Relaxed structures: PdMnO2

In PdMnO2, every Pd atom was replaced by Cu or Pt. Each began in the structure of PdMnO2, and the atoms and the lattice relaxed within its symmetry.

PdMnO2 (P4/mmm), spin-polarized, unstable to distortion according to a learned potential, relaxed in PBE (VASP):
{"group": "P4/mmm", "cell": {"a": 3.144, "c": 4.57}, "sites": [["Mn", "1d", 0.5, 0.5, 0.5], ["O", "1b", 0, 0, 0.5], ["O", "1c", 0.5, 0.5, 0], ["Pd", "1a", 0, 0, 0]]}

PtMnO2 (P4/mmm), held on the lattice of PdMnO2, spin-polarized, relaxed in PBE (VASP):
{"group": "P4/mmm", "cell": {"a": 3.144, "c": 4.57}, "sites": [["Mn", "1d", 0.5, 0.5, 0.5], ["O", "1b", 0, 0, 0.5], ["O", "1c", 0.5, 0.5, 0], ["Pt", "1a", 0, 0, 0]]}
